Relaxed structures: Ti8C5

Biaxial strain was applied to Ti8C5 in the (0001) plane. Positive strain is tensile. The atoms and the rest of the lattice relaxed, so that the only stress is the imposed one.

Ti8C5 (R-3m), -0.75% biaxial strain in the (0001) plane, relaxed in PBE (VASP):
{"group": "R-3m", "cell": {"a": 6.088, "c": 14.935}, "sites": [["C", "3a", 0, 0, 0], ["C", "3b", 0, 0, 0.5], ["C", "9d", 0, 0.5, 0.5], ["Ti", "6c", 0, 0, 0.2444], ["Ti", "18h", 0.0085, 0.5043, 0.7542]]}

Ti8C5 (R-3m), -1.5% biaxial strain in the (0001) plane, relaxed in PBE (VASP):
{"group": "R-3m", "cell": {"a": 6.042, "c": 14.995}, "sites": [["C", "3a", 0, 0, 0], ["C", "3b", 0, 0, 0.5], ["C", "9d", 0, 0.5, 0.5], ["Ti", "6c", 0, 0, 0.2444], ["Ti", "18h", 0.0078, 0.5039, 0.754]]}

Ti8C5 (R-3m), -2.25% biaxial strain in the (0001) plane, relaxed in PBE (VASP):
{"group": "R-3m", "cell": {"a": 5.996, "c": 15.056}, "sites": [["C", "3a", 0, 0, 0], ["C", "3b", 0, 0, 0.5], ["C", "9d", 0, 0.5, 0.5], ["Ti", "6c", 0, 0, 0.2443], ["Ti", "18h", 0.0071, 0.5036, 0.7539]]}

Ti8C5 (R-3m), -2.25% biaxial strain in the (0001) plane, other dimensions held, relaxed in PBE (VASP):
{"group": "R-3m", "cell": {"a": 5.996, "c": 14.875}, "sites": [["C", "3a", 0, 0, 0], ["C", "3b", 0, 0, 0.5], ["C", "9d", 0, 0.5, 0.5], ["Ti", "6c", 0, 0, 0.2451], ["Ti", "18h", 0.0069, 0.5035, 0.7536]]}
